Relaxed structures: Ni

Biaxial strain was applied to pure Ni in the (001) plane. Positive strain is tensile. The atoms and the rest of the lattice relaxed, so that the only stress is the imposed one.

Ni (Fm-3m), -1.5% biaxial strain in the (001) plane, spin-polarized, relaxed in PBE (VASP):
{"group": "I4/mmm", "cell": {"a": 2.451, "c": 3.577}, "sites": [["Ni", "2a", 0, 0, 0]]}

Ni (Fm-3m), -0.75% biaxial strain in the (001) plane, spin-polarized, relaxed in PBE (VASP):
{"group": "I4/mmm", "cell": {"a": 2.469, "c": 3.548}, "sites": [["Ni", "2a", 0, 0, 0]]}

Ni (Fm-3m), +0.75% biaxial strain in the (001) plane, spin-polarized, relaxed in PBE (VASP):
{"group": "I4/mmm", "cell": {"a": 2.507, "c": 3.488}, "sites": [["Ni", "2a", 0, 0, 0]]}

Ni (Fm-3m), +1.5% biaxial strain in the (001) plane, spin-polarized, relaxed in PBE (VASP):
{"group": "I4/mmm", "cell": {"a": 2.525, "c": 3.457}, "sites": [["Ni", "2a", 0, 0, 0]]}

Ni (Fm-3m), +1.5% biaxial strain in the (001) plane, other dimensions held, spin-polarized, relaxed in PBE (VASP):
{"group": "I4/mmm", "cell": {"a": 2.525, "c": 3.518}, "sites": [["Ni", "2a", 0, 0, 0]]}
